Tetragonal Ti3NbMo4 from first principles

Ti3NbMo4 was modelled from Ta3NbMo4 (P4/mmm) by replacing Ta by Ti.

VASP relaxed the cell in r2SCAN, with PBE PAW potentials (Ti_sv, Nb_sv, Mo_sv), a 450 eV cutoff, Gaussian smearing of 0.1 eV. A copy was also relaxed with PBEsol (VASP) and the machine-learned potential PET-OMat-S.

Computing times, on virtual CPUs of a shared Intel Xeon server
Method | k-points | One run
r2SCAN (VASP) | 8×8×5 | not given
r2SCAN (GPAW) | 8×8×5 | 5.4 min on 8 CPUs
PBEsol (VASP) | 8×8×5 | not given
mBEEF (VASP) | 8×8×5 | not given
rSCAN (VASP) | 8×8×5 | not given
PET-OMat-S | n/a | under 1 s on 1 CPU
One run is the wall time to compute the 8-atom cell from scratch, at fixed geometry with those k-points, plus any analysis of its bands, orbitals and charges, which differs between methods.

The density of states is a broadened average over interpolated bands, and can be 20% or more from the value at the Fermi level itself.

data_Ti3NbMo4
_symmetry_space_group_name_H-M 'P4/mmm'
_symmetry_Int_Tables_number 123
_cell_length_a 4.488
_cell_length_b 4.488
_cell_length_c 6.347
_cell_angle_alpha 90
_cell_angle_beta 90
_cell_angle_gamma 90
loop_
_atom_site_label
_atom_site_fract_x
_atom_site_fract_y
_atom_site_fract_z
Nb1 0.5 0.5 0.5
Mo1 0 0.5 0.2504
Ti1 0 0 0
Ti2 0 0 0.5
Ti3 0.5 0.5 0

Property | r2SCAN | PBEsol | PET-OMat-S
Formation energy (eV/atom) | −0.049 | −0.074 | −0.050
Volume per atom (Å³) | 15.98 | 15.55 | 16.11
Density of states at E_F (states/eV per atom) | 1.36 | 1.35 | n/a

It has no band gap in r2SCAN, and the states at the Fermi level are mainly Mo d and Ti d.

At 0 K, PET-OMat-S finds almost no stiffness against one strain.